Computed properties of Cs2KCu3As2 (R-3m)

Cs2KCu3As2 was modelled from K3Cu3As2 (R-3m) by replacing 66.7% of the K by Cs in an ordered pattern.

We optimised the atoms and lattice with plane-wave r2SCAN in our DFT code, keeping the symmetry. For comparison we relaxed it with the hybrid HSE06 (VASP) and PBEsol (our DFT code).

Computing times, on virtual CPUs of a shared AMD EPYC server
Method | k-points | One run
r2SCAN (our DFT code) | 6×6×6 | 58 s on 1 CPU
PBEsol (our DFT code) | 6×6×6 | 48 s on 1 CPU
TM (VASP) | 6×6×6 | not given
HSE06 (VASP) | 3×3×3 | not given
One run is the wall time to compute the 8-atom cell from scratch, at fixed geometry with those k-points, plus any analysis of its bands, orbitals and charges, which differs between methods. Semilocal runs correct the energies, forces and stresses of HSE06 (VASP) for a coarse k-mesh, and a single run's time leaves them out.

A machine-learned potential finds that this structure, once disturbed, distorts and gains at least 10 meV per atom. The HSE06 k-mesh is coarse, which can put its gap about 0.05 eV off.

The crystal is trigonal (R-3m). Its primitive cell in JSON:
{"lattice_angstrom": [[-3.1338, 5.4279, 0.0], [3.1338, 5.4279, 0.0], [3.1338, -1.8093, -6.9372]], "species": ["K", "Cs", "Cs", "Cu", "Cu", "Cu", "As", "As"], "fractional": [[0.0, 0.0, 0.0], [0.1806, 0.4097, 0.7709], [0.8194, 0.5903, 0.2291], [0.5, 0.0, 0.5], [0.5, 0.5, 0.5], [0.0, 0.0, 0.5], [0.5261, 0.237, 0.2891], [0.4739, 0.763, 0.7109]]}

At 0 K, r2SCAN finds a vibration that is very soft or unstable.

Property | Method and value
Band gap (eV) | r2SCAN gives 1.64, HSE06 gives 2.05, PBEsol gives 1.37
Formation energy (eV/atom) | r2SCAN gives −0.325, HSE06 gives −0.351, PBEsol gives −0.210
Volume per atom (Å³) | r2SCAN gives 29.50, HSE06 gives 30.23, PBEsol gives 28.10
Harmonic-mean electron mass (m_e) | r2SCAN gives 0.634
Harmonic-mean hole mass (m_e) | r2SCAN gives 1.21, HSE06 gives 1.06

In r2SCAN the gap is direct; the valence edge is mainly As p and Cu d.